Relaxed structures from a DFT study of Cr on Zr's site in Pb2ZrTiO6 (R3m)

They can include metastable forms and reference structures, such as a clean host or a free molecule. Learned potentials proposed many of the starting structures, and made any amorphous part.

A periodic cell (CrO36Pb12Ti6Zr5, charge +2), relaxed in r2SCAN:
60
Lattice="5.7339 -6.621 -4.7477 -2.867 8.2762 -4.7477 5.7339 6.621 4.7477" pbc="T T T"
O 4.442 2.479 -7.719
Ti 2.778 1.596 -6.178
O 5.674 -1.665 -5.296
O 4.273 0.796 -5.318
O 2.892 3.304 -5.312
O 7.109 5.713 -5.347
O 4.319 5.763 -5.332
O 1.451 5.87 -5.303
Pb 2.938 -1.576 -4.844
Pb 5.747 3.317 -4.793
Zr 5.794 0.002 -3.87
Zr 2.853 4.948 -3.894
Zr 8.597 5.027 -3.933
O 1.32 9.141 -2.97
O 7.252 -1.033 -2.874
O 5.745 1.762 -2.85
O 7.112 4.112 -2.854
O 2.831 6.77 -2.901
O 8.61 6.775 -2.883
O 4.122 9.113 -2.871
O 7.356 9.127 -2.878
O 4.213 -0.799 -2.819
O 1.317 4.116 -2.847
O 4.405 4.177 -2.83
Pb 5.795 -3.308 -2.453
Pb 8.625 1.937 -2.487
Pb 5.715 6.38 -2.465
Pb 2.895 1.618 -2.38
Pb 0.022 6.488 -2.418
Ti 2.873 -1.776 -1.598
Ti 8.589 -1.543 -1.46
Ti 0.019 3.256 -1.454
Ti 5.731 3.248 -1.448
Ti 2.953 8.196 -1.448
O 1.409 7.458 -0.602
O 2.835 9.907 -0.575
O 8.608 -0.027 -0.48
O 1.396 2.454 -0.523
O 4.315 2.49 -0.522
O 7.19 2.484 -0.534
O 10.007 2.474 -0.542
O 5.759 4.969 -0.541
O 4.297 7.432 -0.509
O 7.169 7.432 -0.497
O 4.319 12.463 -0.543
O 2.889 0.274 -0.392
Pb 5.721 -0.04 -0.099
Pb 0.013 0.066 -0.079
Pb 2.881 4.744 -0.105
Pb 5.718 9.885 0.012
Cr 2.875 1.459 0.95
Zr 8.597 1.623 0.907
Zr 5.705 6.548 0.933
O 2.85 3.054 1.589
O 8.618 3.423 1.929
O 4.211 5.547 1.883
O 5.683 8.347 1.901
O 4.306 10.662 1.876
O 7.278 5.81 1.968
Pb 5.657 3.244 2.287

A periodic cell (CrO36Pb12Ti6Zr5, atomic moments summing to 1.8 μB), relaxed in r2SCAN:
60
Lattice="5.7339 -6.621 -4.7477 -2.867 8.2762 -4.7477 5.7339 6.621 4.7477" pbc="T T T"
O 4.323 2.456 -7.689
Ti 2.819 1.625 -6.206
O 4.296 0.814 -5.311
O 2.868 3.303 -5.284
O 4.315 5.731 -5.329
O 7.096 5.713 -5.314
O 5.719 -1.71 -5.237
O 1.381 5.846 -5.225
Pb 2.898 -1.639 -4.766
Pb 5.79 3.361 -4.84
Pb 0.047 3.316 -4.747
Zr 5.774 -0.007 -3.88
Zr 2.86 4.98 -3.885
Zr 8.626 5.028 -3.915
O 1.303 9.052 -3.023
O 7.255 -0.965 -2.863
O 7.107 4.108 -2.859
O 8.581 6.737 -2.852
O 2.87 6.776 -2.886
O 4.128 9.154 -2.861
O 4.189 -0.796 -2.833
O 5.732 1.76 -2.846
O 1.353 4.064 -2.838
O 4.406 4.166 -2.835
O 7.287 9.104 -2.824
Pb 6.012 -3.477 -2.529
Pb 8.647 1.901 -2.459
Pb 5.782 6.417 -2.467
Pb -0.005 6.931 -2.513
Pb 2.821 1.583 -2.432
Ti 2.922 -1.657 -1.497
Ti 5.693 3.245 -1.485
Ti 0.034 3.34 -1.476
Ti 2.943 8.231 -1.473
Ti 8.598 -1.556 -1.449
O 7.159 2.489 -0.551
O 10.01 2.474 -0.556
O 5.724 4.965 -0.562
O 1.408 7.478 -0.589
O 2.803 9.921 -0.58
O 4.286 12.418 -0.571
O 8.547 -0.036 -0.471
O 2.783 0.069 -0.53
O 1.416 2.417 -0.529
O 4.285 2.453 -0.5
O 7.176 7.437 -0.52
O 4.286 7.467 -0.521
Pb 0.166 0.124 -0.053
Pb 5.719 0.069 -0.048
Pb 2.875 4.811 -0.038
Cr 2.908 1.623 0.807
Zr 8.638 1.663 0.917
Zr 5.697 6.576 0.907
O 2.75 3.17 1.693
O 8.558 3.442 1.899
O 4.199 5.615 1.895
O 7.236 5.776 1.904
O 5.723 8.342 1.887
O 4.324 10.626 1.879
Pb 5.776 3.295 2.295

A periodic cell (CrO36Pb12Ti6Zr5, charge -2, atomic moments summing to 1.8 μB), relaxed in r2SCAN:
60
Lattice="5.7339 -6.621 -4.7477 -2.867 8.2762 -4.7477 5.7339 6.621 4.7477" pbc="T T T"
O 4.3 2.469 -7.678
Ti 2.813 1.618 -6.241
O 4.308 0.829 -5.32
O 2.89 3.312 -5.287
O 4.326 5.743 -5.299
O 7.117 5.724 -5.299
O 5.705 -1.72 -5.205
O 1.43 5.843 -5.242
Pb 2.919 -1.66 -4.772
Pb 5.751 3.351 -4.8
Zr 5.775 -0.012 -3.918
Zr 2.831 4.963 -3.904
Zr 8.631 5.015 -3.943
O 5.711 1.767 -2.865
O 7.109 4.11 -2.856
O 8.59 6.743 -2.872
O 2.895 6.751 -2.883
O 1.425 9.095 -2.939
O 7.254 -0.919 -2.847
O 4.187 -0.742 -2.846
O 1.333 4.088 -2.837
O 4.418 4.195 -2.837
O 4.172 9.124 -2.842
O 7.292 9.117 -2.838
Pb -0.001 7.029 -2.561
Pb 6.036 -3.495 -2.523
Pb 2.862 1.447 -2.461
Pb 5.71 6.42 -2.465
Pb 8.645 1.866 -2.443
Ti 2.879 -1.72 -1.512
Ti 8.583 -1.581 -1.47
Ti 0.037 3.331 -1.501
Ti 5.702 3.258 -1.517
Ti 2.927 8.235 -1.499
O 7.183 2.486 -0.552
O 10.016 2.452 -0.564
O 1.412 7.476 -0.58
O 2.816 9.928 -0.56
O 2.858 0.044 -0.513
O 8.593 -0.032 -0.482
O 1.416 2.454 -0.482
O 4.3 2.476 -0.474
O 5.739 4.985 -0.548
O 4.304 7.47 -0.522
O 7.182 7.452 -0.511
O 4.356 12.427 -0.484
Pb 5.617 0.037 -0.05
Pb 0.123 0.107 -0.047
Pb 2.847 4.797 -0.021
Pb 5.737 9.917 0.002
Cr 2.858 1.652 0.72
Zr 8.599 1.661 0.898
Zr 5.709 6.56 0.894
O 2.856 3.294 1.811
O 8.644 3.455 1.872
O 4.21 5.673 1.912
O 7.282 5.83 1.921
O 5.739 8.343 1.888
O 4.313 10.615 1.888
Pb 5.385 3.093 2.19

A periodic cell (CrO36Pb12Ti6Zr5, charge -1, atomic moments summing to 2.7 μB), relaxed in r2SCAN:
60
Lattice="5.7339 -6.621 -4.7477 -2.867 8.2762 -4.7477 5.7339 6.621 4.7477" pbc="T T T"
O 4.305 2.469 -7.689
Ti 2.812 1.624 -6.219
O 4.305 0.832 -5.324
O 2.887 3.3 -5.289
O 4.335 5.73 -5.302
O 7.117 5.719 -5.303
O 1.433 5.844 -5.25
O 5.706 -1.726 -5.216
Pb 2.914 -1.645 -4.765
Pb 5.746 3.375 -4.806
Zr 5.774 -0.001 -3.897
Zr 2.829 4.964 -3.888
Zr 8.627 5.032 -3.927
O 4.193 -0.749 -2.859
O 5.718 1.77 -2.854
O 7.125 4.091 -2.86
O 2.909 6.744 -2.877
O 8.602 6.748 -2.865
O 1.428 9.088 -2.946
O 7.248 -0.934 -2.849
O 1.332 4.075 -2.84
O 4.42 4.18 -2.843
O 4.179 9.113 -2.841
O 7.286 9.098 -2.841
Pb -0.013 7.041 -2.571
Pb 6.06 -3.475 -2.525
Pb 2.833 1.452 -2.47
Pb 8.639 1.903 -2.461
Pb 5.682 6.458 -2.461
Ti 2.881 -1.721 -1.49
Ti 8.585 -1.567 -1.458
Ti 0.035 3.341 -1.479
Ti 5.704 3.26 -1.501
Ti 2.918 8.243 -1.48
O 10.027 2.446 -0.568
O 7.173 2.495 -0.557
O 5.729 4.969 -0.561
O 1.423 7.468 -0.584
O 2.824 9.914 -0.56
O 2.867 0.028 -0.53
O 8.586 -0.038 -0.474
O 1.419 2.454 -0.503
O 4.312 2.481 -0.49
O 7.184 7.446 -0.518
O 4.306 7.468 -0.533
O 4.365 12.418 -0.492
Pb 5.623 0.032 -0.04
Pb 0.105 0.121 -0.036
Pb 2.846 4.802 -0.015
Pb 5.727 9.917 0.003
Cr 2.862 1.644 0.715
Zr 8.6 1.672 0.916
Zr 5.703 6.557 0.909
O 2.858 3.278 1.792
O 8.641 3.46 1.877
O 4.209 5.66 1.911
O 7.282 5.825 1.91
O 5.742 8.337 1.882
O 4.313 10.604 1.881
Pb 5.376 3.106 2.195

A periodic cell (CrO36Pb12Ti6Zr5, charge +1, atomic moments summing to 0.9 μB), relaxed in r2SCAN:
60
Lattice="5.7339 -6.621 -4.7477 -2.867 8.2762 -4.7477 5.7339 6.621 4.7477" pbc="T T T"
O 4.453 2.568 -7.8
O 1.63 2.495 -7.563
Ti 2.755 1.574 -6.18
O 5.63 -1.633 -5.314
O 4.318 0.869 -5.318
O 2.972 3.305 -5.309
O 7.094 5.743 -5.292
O 4.299 5.8 -5.314
O 1.381 5.862 -5.224
Pb 2.923 -1.671 -4.774
Pb 5.647 3.233 -4.823
Zr 5.798 -0.039 -3.876
Zr 2.803 4.928 -3.924
Zr 8.514 5.034 -3.904
O 1.394 9.116 -2.993
O 7.234 -0.998 -2.854
O 1.28 4.108 -2.859
O 2.95 6.75 -2.893
O 4.167 9.129 -2.863
O 4.163 -0.792 -2.842
O 5.656 1.742 -2.829
O 7.082 4.071 -2.791
O 4.367 4.164 -2.832
O 8.701 6.765 -2.838
Pb 6.092 -3.505 -2.578
Pb 8.676 1.904 -2.469
Pb 5.547 6.371 -2.477
Pb 2.936 1.578 -2.41
Pb -0.113 6.589 -2.441
Ti 2.932 -1.658 -1.488
Ti 8.635 -1.558 -1.454
Ti 5.731 3.241 -1.461
Ti 0.014 3.303 -1.502
Ti 2.931 8.222 -1.455
O 1.347 2.481 -0.566
O 1.407 7.504 -0.587
O 2.888 9.92 -0.564
O 8.515 -0.015 -0.476
O 2.813 0.115 -0.49
O 4.191 2.451 -0.49
O 7.104 2.481 -0.492
O 9.942 2.54 -0.54
O 5.641 4.94 -0.525
O 7.175 7.427 -0.464
O 4.289 7.45 -0.526
O 4.29 12.448 -0.525
Pb 5.935 -0.088 -0.132
Pb 0.281 0.082 -0.095
Pb 2.94 4.729 -0.073
Pb 5.614 9.956 -0.023
Cr 3.066 1.533 0.883
Zr 8.689 1.641 0.944
Zr 5.697 6.581 0.925
O 2.809 3.129 1.675
O 4.284 10.68 1.849
O 8.524 3.434 1.937
O 4.179 5.629 1.901
O 5.587 8.361 1.903
O 7.194 5.771 1.965
Pb 5.885 3.314 2.289

A periodic cell (CrO36Pb12Ti6Zr5, charge +2), relaxed in r2SCAN:
60
Lattice="5.7339 -6.621 -4.7477 -2.867 8.2762 -4.7477 5.7339 6.621 4.7477" pbc="T T T"
O 4.285 2.547 -7.769
Ti 2.787 1.595 -6.215
O 2.777 3.345 -5.355
O 4.311 5.778 -5.359
O 5.816 -1.673 -5.322
O 4.286 0.885 -5.336
O 7.121 5.812 -5.341
O 1.439 5.894 -5.31
Pb 5.858 3.278 -4.884
Pb 0.183 3.25 -4.816
Zr 8.654 4.98 -4.007
Zr 5.699 -0.007 -3.922
Zr 2.92 4.99 -3.913
O 1.158 9.203 -3.093
O 7.27 -0.939 -2.919
O 5.896 1.773 -2.878
O 1.355 4.143 -2.891
O 7.115 4.185 -2.915
O 2.728 6.787 -2.888
O 8.51 6.751 -2.888
O 7.245 9.1 -2.891
O 4.064 9.151 -2.862
O 4.262 -0.754 -2.751
O 4.415 4.178 -2.819
Pb 5.914 6.409 -2.568
Pb 5.623 -3.295 -2.495
Pb 2.733 1.552 -2.453
Pb 8.451 1.797 -2.531
Pb 0.155 6.557 -2.511
Ti 2.811 -1.735 -1.604
Ti -0.113 3.299 -1.565
Ti 8.532 -1.542 -1.501
Ti 5.695 3.301 -1.548
Ti 2.977 8.196 -1.481
O 7.305 2.6 -0.594
O 5.901 5.013 -0.566
O 1.391 7.51 -0.633
O 2.715 9.936 -0.612
O 8.612 0.02 -0.549
O 2.864 0.23 -0.457
O 1.606 2.448 -0.466
O 4.444 2.524 -0.528
O 10.12 2.461 -0.507
O 4.288 7.477 -0.485
O 7.162 7.495 -0.507
O 4.357 12.505 -0.491
Pb 5.397 0.008 -0.212
Pb 11.27 -0.029 -0.153
Pb 8.449 4.898 -0.168
Pb 2.701 4.743 -0.15
Cr 2.627 1.556 0.844
Zr 8.504 1.622 0.897
Zr 5.66 6.555 0.894
O 2.843 3.118 1.641
O 8.643 3.436 1.908
O 4.224 5.587 1.877
O 7.295 5.823 1.911
O 5.854 8.347 1.927
O 4.331 10.649 1.934
Pb 5.366 3.131 2.089

A periodic cell (CrO36Pb12Ti6Zr5, charge +2), relaxed in r2SCAN:
60
Lattice="5.7339 -6.621 -4.7477 -2.867 8.2762 -4.7477 5.7339 6.621 4.7477" pbc="T T T"
O 4.454 2.514 -7.843
Ti 2.77 1.594 -6.17
O 5.739 -1.66 -5.31
O 4.316 0.846 -5.341
O 2.895 3.301 -5.317
O 1.439 5.829 -5.305
O 4.323 5.772 -5.337
O 7.129 5.776 -5.316
Pb 2.89 -1.662 -4.767
Pb 5.745 3.317 -4.799
Pb 0 3.345 -4.735
Zr 5.767 0.01 -3.878
Zr 2.87 4.979 -3.898
Zr 8.595 5.009 -3.901
O 1.286 9.147 -3.088
O 7.259 -0.995 -2.888
O 5.762 1.768 -2.856
O 1.342 4.107 -2.859
O 2.843 6.781 -2.895
O 8.632 6.785 -2.885
O 4.112 9.136 -2.859
O 7.35 9.113 -2.861
O 4.227 -0.85 -2.846
O 7.094 4.133 -2.824
O 4.4 4.156 -2.836
Pb 8.618 1.91 -2.451
Pb 5.744 6.38 -2.461
Pb 5.683 -3.267 -2.437
Pb 2.865 1.657 -2.393
Pb -0.004 6.552 -2.421
Ti 2.874 -1.593 -1.47
Ti 0.042 3.27 -1.457
Ti 8.592 -1.531 -1.448
Ti 5.697 3.253 -1.446
Ti 2.964 8.218 -1.448
O 1.426 7.46 -0.606
O 2.816 9.918 -0.56
O 8.584 0.002 -0.489
O 2.862 0.103 -0.535
O 1.467 2.442 -0.544
O 4.266 2.421 -0.546
O 7.168 2.495 -0.522
O 10.033 2.493 -0.522
O 5.708 4.951 -0.536
O 4.284 7.427 -0.504
O 7.169 7.416 -0.497
O 4.319 12.425 -0.537
Pb 5.748 0.022 -0.09
Pb 2.844 4.892 -0.094
Cr 2.871 1.586 0.888
Zr 8.608 1.657 0.947
Zr 5.701 6.576 0.93
O 2.857 3.09 1.606
O 8.614 3.423 1.924
O 4.193 5.599 1.886
O 7.233 5.725 1.934
O 5.706 8.351 1.917
O 4.337 10.675 1.894
Pb 5.798 3.325 2.312
Pb 5.728 6.667 4.675

A periodic cell (CrO36Pb12Ti6Zr5, charge +1, atomic moments summing to 0.9 μB), relaxed in r2SCAN:
60
Lattice="5.7339 -6.621 -4.7477 -2.867 8.2762 -4.7477 5.7339 6.621 4.7477" pbc="T T T"
O 4.533 2.474 -7.838
O 1.662 2.538 -7.623
Ti 2.746 1.588 -6.178
O 5.701 -1.66 -5.306
O 4.29 0.822 -5.338
O 2.951 3.3 -5.326
O 7.148 5.719 -5.33
O 1.493 5.839 -5.314
O 4.366 5.757 -5.295
Pb 2.999 -1.653 -4.76
Pb 5.663 3.34 -4.828
Zr 5.831 0.01 -3.872
Zr 2.823 4.935 -3.906
Zr 8.548 5.04 -3.893
O 1.448 9.188 -3.017
O 7.292 -0.975 -2.852
O 4.271 -0.833 -2.871
O 1.313 4.082 -2.851
O 2.896 6.737 -2.878
O 8.651 6.799 -2.876
O 5.687 1.767 -2.848
O 7.096 4.098 -2.815
O 4.394 4.173 -2.844
O 4.212 9.079 -2.785
Pb 5.659 -3.281 -2.459
Pb 8.721 1.917 -2.462
Pb 5.547 6.423 -2.48
Pb 2.984 1.579 -2.405
Pb -0.068 6.592 -2.424
Ti 2.825 -1.648 -1.476
Ti 0.091 3.277 -1.461
Ti 5.758 3.268 -1.47
Ti 2.923 8.23 -1.45
Ti 8.584 -1.543 -1.44
O 1.388 7.493 -0.615
O 8.69 -0.025 -0.456
O 3.013 0.062 -0.526
O 1.459 2.448 -0.5
O 4.27 2.46 -0.549
O 7.171 2.497 -0.504
O 10.05 2.485 -0.527
O 5.663 4.955 -0.533
O 4.261 7.421 -0.49
O 7.144 7.454 -0.489
O 2.876 9.91 -0.53
O 4.385 12.421 -0.467
Pb 5.59 -0.03 -0.09
Pb 2.941 4.789 -0.063
Pb 5.614 9.951 -0.01
Cr 2.906 1.586 0.871
Zr 8.573 1.658 0.938
Zr 5.732 6.561 0.934
O 3.018 3.138 1.685
O 8.707 3.428 1.925
O 4.243 5.595 1.912
O 5.639 8.336 1.932
O 4.301 10.668 1.891
O 7.292 5.776 1.954
Pb 5.521 3.185 2.25
Pb 5.695 6.737 4.663

A periodic cell (CrO36Pb12Ti6Zr5, charge +1, atomic moments summing to 0.9 μB), relaxed in r2SCAN:
60
Lattice="5.7339 -6.621 -4.7477 -2.867 8.2762 -4.7477 5.7339 6.621 4.7477" pbc="T T T"
O 4.438 2.384 -7.698
O 1.614 2.529 -7.611
Ti 2.796 1.61 -6.192
O 7.095 5.652 -5.369
O 5.679 -1.676 -5.282
O 4.27 0.769 -5.304
O 2.905 3.3 -5.311
O 4.339 5.708 -5.339
O 1.444 5.839 -5.303
Pb 2.953 -1.575 -4.834
Pb 5.726 3.369 -4.817
Zr 5.796 -0.001 -3.854
Zr 2.844 4.957 -3.882
Zr 8.59 5.049 -3.933
O 7.264 -1.035 -2.87
O 7.118 4.089 -2.864
O 2.861 6.752 -2.889
O 8.575 6.758 -2.858
O 1.374 9.084 -2.946
O 4.159 9.112 -2.855
O 4.221 -0.811 -2.824
O 5.729 1.75 -2.84
O 1.329 4.074 -2.845
O 4.402 4.167 -2.835
Pb 8.646 1.956 -2.5
Pb 5.794 -3.336 -2.446
Pb 2.902 1.597 -2.386
Pb 5.701 6.438 -2.443
Pb -0.011 6.687 -2.43
Ti 2.864 -1.762 -1.578
Ti 8.586 -1.548 -1.451
Ti 0.027 3.302 -1.467
Ti 5.735 3.26 -1.472
Ti 2.923 8.206 -1.462
O 10.002 2.483 -0.555
O 5.748 4.973 -0.551
O 1.421 7.43 -0.579
O 2.857 9.898 -0.57
O 8.609 -0.051 -0.459
O 1.364 2.416 -0.518
O 4.342 2.47 -0.511
O 7.182 2.484 -0.538
O 4.287 7.418 -0.528
O 7.161 7.448 -0.513
O 4.326 12.463 -0.53
O 2.907 0.216 -0.433
Pb 5.643 0.042 -0.062
Pb 0.095 0.161 -0.061
Pb 2.89 4.785 -0.085
Pb 5.704 9.893 0.012
Cr 2.882 1.493 0.899
Zr 8.603 1.637 0.89
Zr 5.71 6.549 0.934
O 2.854 3.055 1.596
O 8.612 3.433 1.923
O 4.209 5.546 1.877
O 5.652 8.339 1.888
O 4.297 10.653 1.865
O 7.288 5.832 1.957
Pb 5.606 3.171 2.258

A periodic cell (CrO36Pb12Ti6Zr5, atomic moments summing to 1.8 μB), relaxed in r2SCAN:
60
Lattice="5.7339 -6.621 -4.7477 -2.867 8.2762 -4.7477 5.7339 6.621 4.7477" pbc="T T T"
O 4.277 2.526 -7.714
Ti 2.863 1.602 -6.22
O 5.811 -1.672 -5.298
O 4.317 0.856 -5.325
O 2.8 3.318 -5.3
O 1.459 5.831 -5.282
O 4.323 5.783 -5.28
O 7.14 5.762 -5.282
Pb 5.892 3.244 -4.88
Pb 0.189 3.244 -4.773
Zr 5.759 -0.025 -3.88
Zr 8.703 4.913 -3.942
Zr 2.946 4.965 -3.87
O 1.309 9.221 -3.038
O 7.306 -0.87 -2.866
O 5.861 1.763 -2.851
O 1.375 4.116 -2.861
O 7.103 4.171 -2.878
O 8.528 6.709 -2.873
O 2.725 6.764 -2.852
O 7.289 9.09 -2.866
O 4.272 -0.826 -2.816
O 0.157 1.705 -2.818
O 4.42 4.138 -2.786
O 4.126 9.085 -2.812
Pb 5.679 -3.401 -2.468
Pb 5.98 6.372 -2.54
Pb 0.156 6.611 -2.471
Pb 2.788 1.536 -2.396
Pb 8.546 1.622 -2.418
Ti 2.842 -1.7 -1.487
Ti 8.572 -1.661 -1.485
Ti -0.012 3.278 -1.498
Ti 5.722 3.268 -1.509
Ti 2.998 8.19 -1.456
O 7.263 2.512 -0.561
O 1.388 7.521 -0.604
O 2.739 9.908 -0.568
O 2.887 0.036 -0.504
O 8.661 -0.012 -0.537
O 10.131 2.441 -0.506
O 1.578 2.498 -0.487
O 4.369 2.5 -0.5
O 5.868 4.965 -0.546
O 7.201 7.467 -0.529
O 4.37 12.435 -0.472
O 4.299 7.468 -0.449
Pb 5.44 0.001 -0.117
Pb 2.788 4.706 -0.058
Pb 8.58 4.88 -0.018
Cr 2.718 1.591 0.851
Zr 8.533 1.598 0.921
Zr 5.72 6.529 0.902
O 2.882 3.29 1.837
O 8.704 3.398 1.901
O 4.273 5.66 1.933
O 7.331 5.772 1.902
O 4.389 10.614 1.935
Pb 5.36 3.114 2.14
Pb 5.69 6.588 4.679

A periodic cell (CrO36Pb12Ti6Zr5, atomic moments summing to 1.8 μB), relaxed in r2SCAN:
60
Lattice="5.7339 -6.621 -4.7477 -2.867 8.2762 -4.7477 5.7339 6.621 4.7477" pbc="T T T"
O 4.344 2.59 -7.786
Ti 2.802 1.594 -6.21
O 4.346 0.873 -5.351
O 5.774 -1.649 -5.33
O 2.907 3.301 -5.327
O 4.291 5.797 -5.318
O 1.358 5.794 -5.225
O 7.11 5.766 -5.248
Pb 5.824 3.237 -4.884
Pb 0.05 3.343 -4.762
Zr 5.712 -0.043 -3.891
Zr 2.883 4.949 -3.917
Zr 8.639 4.961 -3.89
O 1.357 9.155 -3.026
O 7.259 -0.874 -2.889
O 5.791 1.759 -2.868
O 1.4 4.041 -2.874
O 2.842 6.752 -2.882
O 8.678 6.751 -2.878
O 4.127 9.117 -2.879
O 4.197 -0.869 -2.849
O 7.107 4.14 -2.827
O 4.429 4.165 -2.834
O 7.308 9.06 -2.844
Pb 6.047 -3.472 -2.549
Pb 5.769 6.33 -2.507
Pb 0.033 6.69 -2.457
Pb 2.728 1.6 -2.419
Pb 8.488 1.632 -2.427
Ti 2.907 -1.665 -1.491
Ti 8.635 -1.655 -1.485
Ti 5.674 3.236 -1.489
Ti -0.02 3.294 -1.499
Ti 2.956 8.216 -1.477
O 8.561 -0.008 -0.559
O 7.14 2.456 -0.555
O 1.406 7.534 -0.598
O 2.827 9.931 -0.574
O 4.27 12.424 -0.575
O 2.817 0.016 -0.53
O 1.46 2.493 -0.532
O 4.235 2.478 -0.514
O 10.025 2.504 -0.535
O 5.764 4.941 -0.543
O 7.207 7.426 -0.511
O 4.298 7.458 -0.526
Pb 0.176 0 -0.073
Pb 5.683 -0.002 -0.058
Pb 2.815 4.749 -0.043
Pb 8.538 4.883 -0.016
Cr 2.899 1.613 0.824
Zr 8.645 1.606 0.905
Zr 5.687 6.571 0.897
O 2.783 3.287 1.815
O 8.498 3.388 1.874
O 4.215 5.673 1.921
O 7.242 5.778 1.894
O 5.781 8.341 1.911
O 4.425 10.693 1.868
Pb 5.793 3.222 2.272

A periodic cell (CrO78Pb26Ti13Zr12, charge +2), relaxed in r2SCAN:
130
Lattice="11.4679 -3.3105 4.7477 8.6009 1.6552 -9.4954 2.867 8.2762 9.4954" pbc="T T T"
O 9.962 2.4 -7.619
Ti 8.617 1.709 -6.265
O 7.158 0.826 -5.353
O 9.977 0.778 -5.311
O 12.874 0.823 -5.321
O 15.741 0.796 -5.345
O 8.602 3.327 -5.339
Pb 11.479 3.356 -4.792
Zr 11.475 0.003 -3.87
Zr 17.201 0.075 -3.944
Zr 8.59 4.97 -3.894
O 15.74 -0.961 -2.906
O 18.677 -0.961 -2.915
O 13.004 -0.873 -2.897
O 5.651 1.791 -2.885
O 11.496 1.777 -2.894
O 17.202 1.751 -2.855
O 7.053 4.136 -2.89
O 10.137 4.139 -2.887
O 12.837 4.123 -2.935
Pb 14.345 1.73 -2.462
Pb 11.464 6.561 -2.468
Pb 8.616 1.669 -2.356
Ti 14.343 -1.63 -1.522
Ti 5.721 3.294 -1.508
Ti 11.47 3.288 -1.525
Ti 17.199 3.32 -1.519
O 2.929 0.007 -0.57
O 14.313 0.023 -0.597
O 4.255 2.516 -0.587
O 10.071 2.542 -0.585
O 12.961 2.54 -0.617
O 15.79 2.49 -0.569
O 18.661 2.524 -0.587
O 7.145 2.552 -0.598
O 11.521 4.994 -0.617
O 10.047 7.461 -0.586
O 12.926 7.457 -0.571
O 8.618 0.321 -0.391
Pb 5.689 -0.129 -0.157
Pb 8.584 4.66 -0.154
Pb 11.496 -0.115 -0.138
Pb 17.16 0.091 -0.053
Pb 14.254 4.957 -0.052
Zr 2.904 1.62 0.892
Zr 14.277 1.658 0.871
Zr 11.368 6.564 0.854
Zr 17.174 6.614 0.871
Cr 8.605 1.423 0.976
O 8.601 3.036 1.56
O 11.4 -1.505 1.828
O 4.516 0.832 1.832
O 7.297 0.831 1.791
O 9.91 0.836 1.801
O 12.695 0.819 1.83
O 15.815 0.821 1.847
O 12.976 5.79 1.843
O 2.891 3.402 1.866
O 14.319 3.431 1.859
O 20.066 3.426 1.859
O 9.941 5.55 1.86
O 7.265 5.567 1.863
O 15.664 5.796 1.898
O 18.729 5.788 1.861
O 11.496 8.315 1.871
Pb 8.582 -1.856 2.247
Pb 14.13 8.12 2.226
Pb 8.612 8.57 2.227
Pb 14.494 -1.74 2.255
Pb 5.747 3.259 2.268
Pb 11.434 3.284 2.275
Pb 17.146 3.258 2.293
Ti 14.329 4.939 3.248
Ti 20.057 4.92 3.239
Ti 5.642 -0.08 3.264
Ti 11.553 -0.084 3.278
Ti 8.609 5.072 3.277
O 10.043 -0.85 4.145
O 5.765 1.63 4.134
O 11.429 1.621 4.145
O 17.149 1.686 4.149
O 7.224 4.04 4.109
O 9.979 4.019 4.113
O 12.855 4.133 4.131
O 4.331 4.159 4.138
O 12.891 -0.85 4.218
O 15.739 4.156 4.196
O 18.6 4.168 4.176
O 14.225 6.619 4.191
O 20.066 6.596 4.164
O 8.61 6.574 4.268
Pb 11.553 6.777 4.636
Pb 14.409 1.629 4.691
Pb 8.615 1.734 4.657
Pb 17.233 6.557 4.687
Pb 22.909 6.571 4.7
Pb 5.748 6.68 4.714
Zr 5.756 3.322 5.559
Zr 11.473 3.288 5.555
Zr 17.286 3.259 5.623
Zr 8.653 8.313 5.606
O 9.965 2.426 6.598
O 12.961 2.413 6.601
O 7.27 2.466 6.618
O 15.667 2.474 6.586
O 17.155 5.023 6.635
O 5.825 5.09 6.587
O 11.448 5.072 6.624
O 4.392 7.417 6.612
O 7.077 7.501 6.604
O 10.16 7.527 6.696
O 12.796 7.479 6.673
Pb 11.488 0.112 7.023
Pb 8.508 4.916 7.033
Pb 14.504 4.878 6.991
Ti 11.474 6.463 7.862
Ti 14.349 1.66 7.966
Ti 5.705 6.622 7.981
O 12.922 0.848 8.917
O 14.358 3.345 8.891
O 8.632 3.352 8.903
O 18.635 5.81 8.91
O 7.213 5.861 8.9
O 10.051 5.883 8.936
O 12.893 5.879 8.939
O 15.756 5.852 8.921
Pb 11.439 3.282 9.44
Zr 14.324 4.964 10.354
O 8.67 6.777 11.319
O 12.803 4.123 11.36
